Relaxed structures: NbPd3

In NbPd3, one Pd atom in 27 (site 2 of 2) was replaced by V or Ru. All runs used one cell of 36 atoms, in which the atoms and the lattice relaxed.

V substituting for Pd (site 2 of 2) in NbPd3 (I4/mmm), 1 in 27, spin-polarized, relaxed in r2SCAN:
{"group": "I-4m2", "cell": {"a": 11.716, "c": 8.027}, "sites": [["Nb", "2d", 0, 0.5, 0.75], ["Nb", "8h", 0.1667, 0.3333, 0.25], ["Nb", "8i", 0, 0.1697, 0.7478], ["Pd", "2b", 0, 0, 0.5], ["Pd", "2c", 0, 0.5, 0.25], ["Pd", "8g", 0.1663, 0.1663, 0], ["Pd", "8g", 0.1666, 0.1666, 0.5], ["Pd", "8h", 0.1664, 0.3336, 0.75], ["Pd", "8i", 0, 0.1635, 0.2463], ["Pd", "8i", 0, 0.3331, 0.4984], ["Pd", "8i", 0, 0.3337, 0.9999], ["V", "2a", 0, 0, 0]]}

V substituting for Pd (site 2 of 2) in NbPd3 (I4/mmm), 1 in 27, spin-polarized, relaxed in PBEsol:
{"group": "I-4m2", "cell": {"a": 11.641, "c": 7.963}, "sites": [["Nb", "2c", 0, 0.5, 0.25], ["Nb", "8h", 0.1667, 0.3333, 0.75], ["Nb", "8i", 0, 0.1696, 0.2479], ["Pd", "2a", 0, 0, 0], ["Pd", "2d", 0, 0.5, 0.75], ["Pd", "8g", 0.166, 0.166, 0.5], ["Pd", "8g", 0.1666, 0.1666, 0], ["Pd", "8h", 0.1665, 0.3335, 0.25], ["Pd", "8i", 0, 0.1629, 0.7453], ["Pd", "8i", 0, 0.3327, 0.9983], ["Pd", "8i", 0, 0.3339, 0.4998], ["V", "2b", 0, 0, 0.5]]}

V substituting for Pd (site 2 of 2) in NbPd3 (I4/mmm), 1 in 27, spin-polarized, relaxed in r2SCAN+rVV10:
{"group": "I-4m2", "cell": {"a": 11.674, "c": 7.997}, "sites": [["Nb", "2c", 0, 0.5, 0.25], ["Nb", "8h", 0.1667, 0.3333, 0.75], ["Nb", "8i", 0, 0.1696, 0.2479], ["Pd", "2a", 0, 0, 0], ["Pd", "2d", 0, 0.5, 0.75], ["Pd", "8g", 0.1663, 0.1663, 0.5], ["Pd", "8g", 0.1666, 0.1666, 0], ["Pd", "8h", 0.1664, 0.3336, 0.25], ["Pd", "8i", 0, 0.1636, 0.7464], ["Pd", "8i", 0, 0.3331, 0.9985], ["Pd", "8i", 0, 0.3337, 0.4999], ["V", "2b", 0, 0, 0.5]]}

Ru substituting for Pd (site 2 of 2) in NbPd3 (I4/mmm), 1 in 27, relaxed in r2SCAN:
{"group": "I-4m2", "cell": {"a": 11.756, "c": 7.95}, "sites": [["Nb", "2c", 0, 0.5, 0.25], ["Nb", "8h", 0.1668, 0.3332, 0.75], ["Nb", "8i", 0, 0.1624, 0.2588], ["Pd", "2a", 0, 0, 0], ["Pd", "2d", 0, 0.5, 0.75], ["Pd", "8g", 0.1657, 0.1657, 0], ["Pd", "8g", 0.1683, 0.1683, 0.5], ["Pd", "8h", 0.1665, 0.3335, 0.25], ["Pd", "8i", 0, 0.1686, 0.7472], ["Pd", "8i", 0, 0.3329, 0.9994], ["Pd", "8i", 0, 0.3344, 0.4986], ["Ru", "2b", 0, 0, 0.5]]}

Ru substituting for Pd (site 2 of 2) in NbPd3 (I4/mmm), 1 in 27, relaxed in PBEsol:
{"group": "I-4m2", "cell": {"a": 11.679, "c": 7.896}, "sites": [["Nb", "2c", 0, 0.5, 0.25], ["Nb", "8h", 0.1667, 0.3333, 0.75], ["Nb", "8i", 0, 0.1631, 0.2577], ["Pd", "2a", 0, 0, 0], ["Pd", "2d", 0, 0.5, 0.75], ["Pd", "8g", 0.1657, 0.1657, 0], ["Pd", "8g", 0.1682, 0.1682, 0.5], ["Pd", "8h", 0.1666, 0.3334, 0.25], ["Pd", "8i", 0, 0.1679, 0.7469], ["Pd", "8i", 0, 0.3329, 0.9993], ["Pd", "8i", 0, 0.3344, 0.4989], ["Ru", "2b", 0, 0, 0.5]]}

Ru substituting for Pd (site 2 of 2) in NbPd3 (I4/mmm), 1 in 27, relaxed in r2SCAN+rVV10:
{"group": "I-4m2", "cell": {"a": 11.714, "c": 7.922}, "sites": [["Nb", "2c", 0, 0.5, 0.25], ["Nb", "8h", 0.1668, 0.3332, 0.75], ["Nb", "8i", 0, 0.1626, 0.2584], ["Pd", "2a", 0, 0, 0], ["Pd", "2d", 0, 0.5, 0.75], ["Pd", "8g", 0.1657, 0.1657, 0], ["Pd", "8g", 0.1683, 0.1683, 0.5], ["Pd", "8h", 0.1665, 0.3335, 0.25], ["Pd", "8i", 0, 0.1685, 0.7472], ["Pd", "8i", 0, 0.3329, 0.9995], ["Pd", "8i", 0, 0.3344, 0.4987], ["Ru", "2b", 0, 0, 0.5]]}

Ru substituting for Pd (site 2 of 2) in NbPd3 (I4/mmm), 1 in 27, relaxed in HSE06:
{"group": "I-4m2", "cell": {"a": 11.713, "c": 7.933}, "sites": [["Nb", "2c", 0, 0.5, 0.25], ["Nb", "8h", 0.1668, 0.3332, 0.75], ["Nb", "8i", 0, 0.1617, 0.26], ["Pd", "2a", 0, 0, 0], ["Pd", "2d", 0, 0.5, 0.75], ["Pd", "8g", 0.1657, 0.1657, 0], ["Pd", "8g", 0.1684, 0.1684, 0.5], ["Pd", "8h", 0.1664, 0.3336, 0.25], ["Pd", "8i", 0, 0.1689, 0.7471], ["Pd", "8i", 0, 0.333, 0.9991], ["Pd", "8i", 0, 0.3345, 0.4985], ["Ru", "2b", 0, 0, 0.5]]}

Ru substituting for Pd (site 2 of 2) in NbPd3 (I4/mmm), 1 in 27, relaxed in HISS:
{"group": "I-4m2", "cell": {"a": 11.693, "c": 7.915}, "sites": [["Nb", "2d", 0, 0.5, 0.75], ["Nb", "8h", 0.1669, 0.3331, 0.25], ["Nb", "8i", 0, 0.1613, 0.7604], ["Pd", "2b", 0, 0, 0.5], ["Pd", "2c", 0, 0.5, 0.25], ["Pd", "8g", 0.1657, 0.1657, 0.5], ["Pd", "8g", 0.1684, 0.1684, 0], ["Pd", "8h", 0.1665, 0.3335, 0.75], ["Pd", "8i", 0, 0.1693, 0.247], ["Pd", "8i", 0, 0.333, 0.4992], ["Pd", "8i", 0, 0.3345, 0.9985], ["Ru", "2a", 0, 0, 0]]}
